Relaxed structures: GaTe

In GaTe, one Ga atom in 16 was replaced by Be or Nb. All runs used one cell of 32 atoms, in which the atoms and the lattice relaxed.

Be substituting for Ga in GaTe (P63/mmc), 1 in 16, relaxed in r2SCAN+D3(BJ) (our DFT code):
{"group": "P3m1", "cell": {"a": 8.132, "c": 16.626}, "sites": [["Be", "1a", 0, 0, 0.1656], ["Ga", "1a", 0, 0, 0.304], ["Ga", "1c", "2/3", "1/3", 0.6779], ["Ga", "1c", "2/3", "1/3", 0.824], ["Ga", "3d", 0.0015, 0.5008, 0.1774], ["Ga", "3d", 0.0026, 0.5013, 0.3238], ["Ga", "3d", 0.1667, 0.3335, 0.6782], ["Ga", "3d", 0.1668, 0.3336, 0.8242], ["Te", "1a", 0, 0, 0.6029], ["Te", "1a", 0, 0, 0.8993], ["Te", "1c", "2/3", "1/3", 0.1047], ["Te", "1c", "2/3", "1/3", 0.3966], ["Te", "3d", 0, 0.5, 0.8996], ["Te", "3d", 0.0003, 0.5001, 0.6026], ["Te", "3d", 0.1608, 0.3217, 0.1088], ["Te", "3d", 0.1623, 0.3247, 0.3937]]}

Be substituting for Ga in GaTe (P63/mmc), 1 in 16, relaxed in rVV10 (our DFT code):
{"group": "P3m1", "cell": {"a": 8.302, "c": 16.651}, "sites": [["Be", "1a", 0, 0, 0.1624], ["Ga", "1a", 0, 0, 0.3022], ["Ga", "1c", "2/3", "1/3", 0.6763], ["Ga", "1c", "2/3", "1/3", 0.8254], ["Ga", "3d", 0.0009, 0.5004, 0.1768], ["Ga", "3d", 0.0033, 0.5016, 0.3262], ["Ga", "3d", 0.1668, 0.3335, 0.6765], ["Ga", "3d", 0.1669, 0.3338, 0.8255], ["Te", "1a", 0, 0, 0.5996], ["Te", "1a", 0, 0, 0.9022], ["Te", "1c", "2/3", "1/3", 0.1017], ["Te", "1c", "2/3", "1/3", 0.4002], ["Te", "3d", 0.0001, 0.5, 0.9027], ["Te", "3d", 0.0003, 0.5002, 0.5992], ["Te", "3d", 0.16, 0.32, 0.1063], ["Te", "3d", 0.1615, 0.323, 0.3968]]}

Be substituting for Ga in GaTe (P63/mmc), 1 in 16, relaxed in LDA (GPAW):
{"group": "P3m1", "cell": {"a": 8.023, "c": 16.119}, "sites": [["Be", "1a", 0, 0, 0.1626], ["Ga", "1a", 0, 0, 0.3037], ["Ga", "1c", "2/3", "1/3", 0.676], ["Ga", "1c", "2/3", "1/3", 0.8256], ["Ga", "3d", 0.0015, 0.5007, 0.1762], ["Ga", "3d", 0.003, 0.5015, 0.3261], ["Ga", "3d", 0.1668, 0.3336, 0.6764], ["Ga", "3d", 0.1669, 0.3338, 0.8259], ["Te", "1a", 0, 0, 0.5981], ["Te", "1a", 0, 0, 0.904], ["Te", "1c", "2/3", "1/3", 0.1004], ["Te", "1c", "2/3", "1/3", 0.4014], ["Te", "3d", 0.0004, 0.5002, 0.5976], ["Te", "3d", 0.1605, 0.3209, 0.1046], ["Te", "3d", 0.1612, 0.3224, 0.3982], ["Te", "3d", 0.5, 0.0001, 0.9043]]}

Be substituting for Ga in GaTe (P63/mmc), 1 in 16, relaxed in HSE06+D3(BJ) (VASP):
{"group": "P3m1", "cell": {"a": 8.033, "c": 16.093}, "sites": [["Be", "1a", 0, 0, 0.1625], ["Ga", "1a", 0, 0, 0.3045], ["Ga", "1c", "2/3", "1/3", 0.6754], ["Ga", "1c", "2/3", "1/3", 0.8261], ["Ga", "3d", 0.0017, 0.5009, 0.1755], ["Ga", "3d", 0.0028, 0.5014, 0.3263], ["Ga", "3d", 0.1668, 0.3336, 0.6759], ["Ga", "3d", 0.1669, 0.3338, 0.8264], ["Te", "1a", 0, 0, 0.5978], ["Te", "1a", 0, 0, 0.9044], ["Te", "1c", "2/3", "1/3", 0.1], ["Te", "1c", "2/3", "1/3", 0.4019], ["Te", "3d", 0.0005, 0.5003, 0.5971], ["Te", "3d", 0.1604, 0.3207, 0.1042], ["Te", "3d", 0.1615, 0.3229, 0.3987], ["Te", "3d", 0.5, 0, 0.9049]]}

Nb substituting for Ga in GaTe (P63/mmc), 1 in 16, relaxed in r2SCAN+D3(BJ) (our DFT code) (doubtful: a missing or small moment may come from starting with too little spin, or none):
{"group": "P3m1", "cell": {"a": 8.157, "c": 16.997}, "sites": [["Ga", "1a", 0, 0, 0.318], ["Ga", "1c", "2/3", "1/3", 0.6782], ["Ga", "1c", "2/3", "1/3", 0.8209], ["Ga", "3d", 0.0043, 0.5021, 0.3258], ["Ga", "3d", 0.1671, 0.3342, 0.6782], ["Ga", "3d", 0.1672, 0.3344, 0.8209], ["Ga", "3d", 0.5004, 0.0009, 0.1822], ["Nb", "1a", 0, 0, 0.1629], ["Te", "1a", 0, 0, 0.6054], ["Te", "1a", 0, 0, 0.8938], ["Te", "1c", "2/3", "1/3", 0.1085], ["Te", "1c", "2/3", "1/3", 0.3963], ["Te", "3d", 0.1655, 0.3311, 0.3985], ["Te", "3d", 0.1718, 0.3437, 0.1004], ["Te", "3d", 0.5001, 0.0003, 0.6044], ["Te", "3d", 0.5003, 0.0006, 0.8949]]}

Nb substituting for Ga in GaTe (P63/mmc), 1 in 16, relaxed in rVV10 (our DFT code) (doubtful: a missing or small moment may come from starting with too little spin, or none):
{"group": "P3m1", "cell": {"a": 8.344, "c": 16.926}, "sites": [["Ga", "1a", 0, 0, 0.3152], ["Ga", "1c", "2/3", "1/3", 0.6761], ["Ga", "1c", "2/3", "1/3", 0.8226], ["Ga", "3d", 0.0036, 0.5018, 0.3295], ["Ga", "3d", 0.1671, 0.3343, 0.6762], ["Ga", "3d", 0.1673, 0.3346, 0.8227], ["Ga", "3d", 0.5016, 0.0033, 0.1816], ["Nb", "1a", 0, 0, 0.1572], ["Te", "1a", 0, 0, 0.6016], ["Te", "1a", 0, 0, 0.8972], ["Te", "1c", "2/3", "1/3", 0.1039], ["Te", "1c", "2/3", "1/3", 0.4026], ["Te", "3d", 0.1637, 0.3274, 0.4018], ["Te", "3d", 0.1713, 0.3427, 0.0968], ["Te", "3d", 0.5002, 0.0003, 0.6004], ["Te", "3d", 0.5004, 0.0009, 0.8987]]}

Nb substituting for Ga in GaTe (P63/mmc), 1 in 16, relaxed in LDA (GPAW) (doubtful: a missing or small moment may come from starting with too little spin, or none):
{"group": "P3m1", "cell": {"a": 8.038, "c": 16.44}, "sites": [["Ga", "1a", 0, 0, 0.3162], ["Ga", "1c", "2/3", "1/3", 0.6761], ["Ga", "1c", "2/3", "1/3", 0.8226], ["Ga", "3d", 0.0048, 0.5024, 0.329], ["Ga", "3d", 0.1676, 0.3352, 0.6761], ["Ga", "3d", 0.1677, 0.3354, 0.8226], ["Ga", "3d", 0.5006, 0.0012, 0.1817], ["Nb", "1a", 0, 0, 0.1581], ["Te", "1a", 0, 0, 0.6008], ["Te", "1a", 0, 0, 0.8979], ["Te", "1c", "2/3", "1/3", 0.1043], ["Te", "1c", "2/3", "1/3", 0.4021], ["Te", "3d", 0.164, 0.3281, 0.4036], ["Te", "3d", 0.1721, 0.3441, 0.0954], ["Te", "3d", 0.5003, 0.0006, 0.5988], ["Te", "3d", 0.5005, 0.001, 0.9001]]}

Nb substituting for Ga in GaTe (P63/mmc), 1 in 16, relaxed in HSE06+D3(BJ) (VASP) (doubtful: a missing or small moment may come from starting with too little spin, or none):
{"group": "P3m1", "cell": {"a": 8.053, "c": 16.419}, "sites": [["Ga", "1a", 0, 0, 0.3184], ["Ga", "1c", "2/3", "1/3", 0.6761], ["Ga", "1c", "2/3", "1/3", 0.8234], ["Ga", "3d", 0.004, 0.502, 0.328], ["Ga", "3d", 0.1673, 0.3347, 0.6764], ["Ga", "3d", 0.1675, 0.3351, 0.8238], ["Ga", "3d", 0.5009, 0.0019, 0.1801], ["Nb", "1a", 0, 0, 0.1585], ["Te", "1a", 0, 0, 0.6009], ["Te", "1a", 0, 0, 0.8992], ["Te", "1c", "2/3", "1/3", 0.1025], ["Te", "1c", "2/3", "1/3", 0.4017], ["Te", "3d", 0.1649, 0.3297, 0.4033], ["Te", "3d", 0.1725, 0.3449, 0.0947], ["Te", "3d", 0.5001, 0.0002, 0.5992], ["Te", "3d", 0.5006, 0.0012, 0.9011]]}
